Relaxed structures: Xe

Biaxial strain was applied to pure Xe in the (0001) plane. Positive strain is tensile. The atoms and the rest of the lattice relaxed, so that the only stress is the imposed one.

Xe (P63/mmc), -1.2% biaxial strain in the (0001) plane, relaxed in HSE06+D3 (VASP):
{"group": "P6_3/mmc", "cell": {"a": 4.621, "c": 7.672}, "sites": [["Xe", "2c", "1/3", "2/3", 0.25]]}

Xe (P63/mmc), -1.2% biaxial strain in the (0001) plane, relaxed in rVV10 (Quantum ESPRESSO):
{"group": "P6_3/mmc", "cell": {"a": 4.196, "c": 6.977}, "sites": [["Xe", "2c", "1/3", "2/3", 0.25]]}

Xe (P63/mmc), -1.2% biaxial strain in the (0001) plane, relaxed in r2SCAN+D3(BJ) (our DFT code):
{"group": "P6_3/mmc", "cell": {"a": 4.371, "c": 7.26}, "sites": [["Xe", "2c", "1/3", "2/3", 0.25]]}

Xe (P63/mmc), -1.2% biaxial strain in the (0001) plane, relaxed in LDA (GPAW):
{"group": "P6_3/mmc", "cell": {"a": 4.065, "c": 6.765}, "sites": [["Xe", "2c", "1/3", "2/3", 0.25]]}

Xe (P63/mmc), -2.4% biaxial strain in the (0001) plane, relaxed in HSE06+D3 (VASP):
{"group": "P6_3/mmc", "cell": {"a": 4.565, "c": 7.71}, "sites": [["Xe", "2c", "1/3", "2/3", 0.25]]}

Xe (P63/mmc), -2.4% biaxial strain in the (0001) plane, relaxed in rVV10 (Quantum ESPRESSO):
{"group": "P6_3/mmc", "cell": {"a": 4.145, "c": 7.016}, "sites": [["Xe", "2c", "1/3", "2/3", 0.25]]}

Xe (P63/mmc), -2.4% biaxial strain in the (0001) plane, relaxed in r2SCAN+D3(BJ) (our DFT code):
{"group": "P6_3/mmc", "cell": {"a": 4.318, "c": 7.294}, "sites": [["Xe", "2c", "1/3", "2/3", 0.25]]}

Xe (P63/mmc), -2.4% biaxial strain in the (0001) plane, relaxed in LDA (GPAW):
{"group": "P6_3/mmc", "cell": {"a": 4.015, "c": 6.806}, "sites": [["Xe", "2c", "1/3", "2/3", 0.25]]}

Xe (P63/mmc), -3.6% biaxial strain in the (0001) plane, relaxed in HSE06+D3 (VASP):
{"group": "P6_3/mmc", "cell": {"a": 4.509, "c": 7.746}, "sites": [["Xe", "2c", "1/3", "2/3", 0.25]]}

Xe (P63/mmc), -3.6% biaxial strain in the (0001) plane, relaxed in rVV10 (Quantum ESPRESSO):
{"group": "P6_3/mmc", "cell": {"a": 4.094, "c": 7.053}, "sites": [["Xe", "2c", "1/3", "2/3", 0.25]]}

Xe (P63/mmc), -3.6% biaxial strain in the (0001) plane, relaxed in r2SCAN+D3(BJ) (our DFT code):
{"group": "P6_3/mmc", "cell": {"a": 4.265, "c": 7.316}, "sites": [["Xe", "2c", "1/3", "2/3", 0.25]]}

Xe (P63/mmc), -3.6% biaxial strain in the (0001) plane, relaxed in LDA (GPAW):
{"group": "P6_3/mmc", "cell": {"a": 3.966, "c": 6.846}, "sites": [["Xe", "2c", "1/3", "2/3", 0.25]]}

Xe (P63/mmc), -3.6% biaxial strain in the (0001) plane, other dimensions held, relaxed in HSE06+D3 (VASP):
{"group": "P6_3/mmc", "cell": {"a": 4.509, "c": 7.632}, "sites": [["Xe", "2c", "1/3", "2/3", 0.25]]}

Xe (P63/mmc), -3.6% biaxial strain in the (0001) plane, other dimensions held, relaxed in rVV10 (Quantum ESPRESSO):
{"group": "P6_3/mmc", "cell": {"a": 4.094, "c": 6.938}, "sites": [["Xe", "2c", "1/3", "2/3", 0.25]]}

Xe (P63/mmc), -3.6% biaxial strain in the (0001) plane, other dimensions held, relaxed in r2SCAN+D3(BJ) (our DFT code):
{"group": "P6_3/mmc", "cell": {"a": 4.265, "c": 7.225}, "sites": [["Xe", "2c", "1/3", "2/3", 0.25]]}

Xe (P63/mmc), -3.6% biaxial strain in the (0001) plane, other dimensions held, relaxed in LDA (GPAW):
{"group": "P6_3/mmc", "cell": {"a": 3.966, "c": 6.72}, "sites": [["Xe", "2c", "1/3", "2/3", 0.25]]}
